CdZnPb2As4 (I-4)

CdZnPb2As4 was derived from CdZnSn2As4 (I-4) by replacing Sn by Pb.

How was it computed?
VASP relaxed the cell in r2SCAN, with PBE PAW potentials (Zn, As, Cd, Pb_d), a 450 eV cutoff, Gaussian smearing of 0.1 eV. That geometry also served for PBEsol+D3(BJ) (GPAW). A copy was also relaxed with PBEsol (VASP) and the machine-learned potential PET-MAD-S 1.6.

Computing times, on virtual CPUs of a shared Intel Xeon server
Method | k-points | One run
r2SCAN (VASP) | 8×8×8 | not given
r2SCAN (GPAW) | 8×8×8 | 6.1 min on 8 CPUs
PBEsol (VASP) | 8×8×8 | not given
PBEsol+D3(BJ) (GPAW) | 8×8×8 | 6.9 min on 2 CPUs
HSE06 (VASP) | 8×8×8 | not given
PET-MAD-S 1.6 | n/a | under 1 s on 1 CPU
One run is the wall time to compute the 8-atom cell from scratch, at fixed geometry with those k-points, plus any analysis of its bands, orbitals and charges, which differs between methods. HSE06 (VASP) takes its exact exchange from every second k-point along each axis.

The density of states is a broadened average over interpolated bands, and can be 20% or more from the value at the Fermi level itself.

Where are the atoms?
data_CdZnPb2As4
_symmetry_space_group_name_H-M 'I-4'
_symmetry_Int_Tables_number 82
_cell_length_a 6.075
_cell_length_b 6.075
_cell_length_c 12.267
_cell_angle_alpha 90
_cell_angle_beta 90
_cell_angle_gamma 90
loop_
_atom_site_label
_atom_site_fract_x
_atom_site_fract_y
_atom_site_fract_z
Zn1 0.5 0 0.25
As1 0.2631 0.2267 0.1301
Cd1 0 0 0
Pb1 0 0 0.5
Pb2 0 0.5 0.25

What does the calculation predict?
Method | Formation energy (eV/atom) | Volume per atom (Å³) | Bulk modulus (GPa) | Density of states within 0.4 eV of E_F (states/eV per atom)
r2SCAN | −0.096 | 28.30 | n/a | 0.09
PBEsol | 0.046 | 27.90 | n/a | 0.13
PET-MAD-S 1.6 | −0.088 | 28.21 | 52 | n/a
PBEsol+D3(BJ) | n/a | n/a | n/a | 0.13

It has no band gap in r2SCAN, and the states at the Fermi level are mainly As p. It has none in HSE06 either.

What is known of its stability?
At 0 K, PET-MAD-S 1.6 finds no imaginary vibration in a supercell of 64 atoms.